Relaxed structures: LaFeO3

Hydrostatic pressure was applied to LaFeO3. The atoms and the lattice relaxed at each pressure.

LaFeO3 (Pm-3m), at 2 GPa, spin-polarized, relaxed in PBE (VASP):
{"group": "Pm-3m", "cell": {"a": 3.851}, "sites": [["Fe", "1a", 0, 0, 0], ["La", "1b", 0.5, 0.5, 0.5], ["O", "3d", 0, 0, 0.5]]}

LaFeO3 (Pm-3m), at 2 GPa, spin-polarized, relaxed in LAK (VASP) (doubtful):
{"group": "Pm-3m", "cell": {"a": 3.939}, "sites": [["Fe", "1a", 0, 0, 0], ["La", "1b", 0.5, 0.5, 0.5], ["O", "3d", 0, 0, 0.5]]}

LaFeO3 (Pm-3m), at 4 GPa, spin-polarized, relaxed in PBE (VASP):
{"group": "Pm-3m", "cell": {"a": 3.832}, "sites": [["Fe", "1a", 0, 0, 0], ["La", "1b", 0.5, 0.5, 0.5], ["O", "3d", 0, 0, 0.5]]}

LaFeO3 (Pm-3m), at 4 GPa, spin-polarized, relaxed in LAK (VASP) (doubtful):
{"group": "Pm-3m", "cell": {"a": 3.925}, "sites": [["Fe", "1a", 0, 0, 0], ["La", "1b", 0.5, 0.5, 0.5], ["O", "3d", 0, 0, 0.5]]}

LaFeO3 (Pm-3m), at 6 GPa, spin-polarized, relaxed in PBE (VASP):
{"group": "Pm-3m", "cell": {"a": 3.819}, "sites": [["Fe", "1a", 0, 0, 0], ["La", "1b", 0.5, 0.5, 0.5], ["O", "3d", 0, 0, 0.5]]}

LaFeO3 (Pm-3m), at 6 GPa, spin-polarized, relaxed in LAK (VASP) (doubtful):
{"group": "Pm-3m", "cell": {"a": 3.912}, "sites": [["Fe", "1a", 0, 0, 0], ["La", "1b", 0.5, 0.5, 0.5], ["O", "3d", 0, 0, 0.5]]}
